Relaxed structures: Ti4NbRu5

In Ti4NbRu5, one Ti atom in 12 was replaced by Mo, Hf or Ta. All runs used one cell of 30 atoms, in which the atoms and the lattice relaxed.

Mo substituting for Ti in Ti4NbRu5 (P4/m), 1 in 12, relaxed in PBEsol:
30
Lattice="6.8467 0.0177 0 0.0177 6.8689 0 0 0 9.2007" pbc="T T T"
Ti 2.002 0.703 0
Mo 6.112 2.084 0
Nb 3.495 3.421 0
Ti 0.713 4.804 0
Ti 4.82 6.214 0
Ru 1.361 2.75 1.545
Ru 2.745 5.524 1.539
Ru 0.018 6.862 1.545
Ru 4.083 1.319 1.558
Ru 5.541 4.189 1.557
Ti 6.164 2.067 3.046
Ti 2.021 0.686 3.072
Nb 3.455 3.439 3.059
Ti 0.706 4.812 3.074
Ti 4.82 6.209 3.075
Ru 4.11 1.35 4.6
Ru 1.353 2.742 4.6
Ru 5.524 4.149 4.6
Ru 2.75 5.527 4.6
Ru 6.863 6.886 4.6
Ti 2.021 0.686 6.128
Nb 3.455 3.439 6.142
Ti 0.706 4.812 6.127
Ti 4.82 6.209 6.126
Ti 6.164 2.067 6.155
Ru 4.083 1.319 7.643
Ru 5.541 4.189 7.644
Ru 1.361 2.75 7.656
Ru 2.745 5.524 7.662
Ru 0.018 6.862 7.655

Hf substituting for Ti in Ti4NbRu5 (P4/m), 1 in 12, relaxed in PBEsol:
30
Lattice="6.8776 0.001 0 0.001 6.8765 0 0 0 9.2409" pbc="T T T"
Ti 2.07 0.669 0
Hf 6.195 2.051 0
Nb 3.419 3.45 0
Ti 0.691 4.845 0
Ti 4.818 6.176 0
Ru 2.745 5.529 1.546
Ru 4.106 1.339 1.565
Ru 1.374 2.756 1.569
Ru 5.518 4.159 1.565
Ru 0.012 6.85 1.567
Ti 2.052 0.679 3.087
Ti 6.199 2.049 3.104
Nb 3.44 3.442 3.087
Ti 0.683 4.83 3.087
Ti 4.827 6.196 3.087
Ru 4.132 1.35 4.62
Ru 1.351 2.743 4.62
Ru 5.531 4.135 4.62
Ru 2.746 5.529 4.62
Ru 0.001 6.875 4.62
Ti 6.199 2.049 6.137
Ti 2.052 0.679 6.154
Nb 3.44 3.442 6.154
Ti 0.683 4.83 6.154
Ti 4.827 6.196 6.154
Ru 4.106 1.339 7.676
Ru 1.374 2.756 7.672
Ru 5.518 4.159 7.676
Ru 2.745 5.529 7.695
Ru 0.012 6.85 7.674

Ta substituting for Ti in Ti4NbRu5 (P4/m), 1 in 12, relaxed in PBEsol:
30
Lattice="6.8672 0.0011 0 0.0011 6.8657 0 0 0 9.223" pbc="T T T"
Ti 2.057 0.676 0
Ta 6.179 2.048 0
Nb 3.425 3.444 0
Ti 0.696 4.827 0
Ti 4.811 6.171 0
Ru 4.117 1.342 1.548
Ru 1.354 2.74 1.549
Ru 5.524 4.138 1.548
Ru 2.74 5.523 1.543
Ru 0.003 6.857 1.547
Ti 2.045 0.681 3.082
Ti 6.184 2.047 3.092
Nb 3.437 3.437 3.08
Ti 0.688 4.818 3.082
Ti 4.819 6.185 3.082
Ru 4.126 1.345 4.612
Ru 1.347 2.739 4.612
Ru 5.524 4.129 4.612
Ru 2.741 5.522 4.612
Ru 0.001 6.864 4.612
Ti 2.045 0.681 6.141
Ti 6.184 2.047 6.131
Nb 3.437 3.437 6.143
Ti 0.688 4.818 6.141
Ti 4.819 6.185 6.141
Ru 4.117 1.342 7.675
Ru 1.354 2.74 7.674
Ru 5.524 4.138 7.675
Ru 2.74 5.523 7.68
Ru 0.003 6.857 7.676
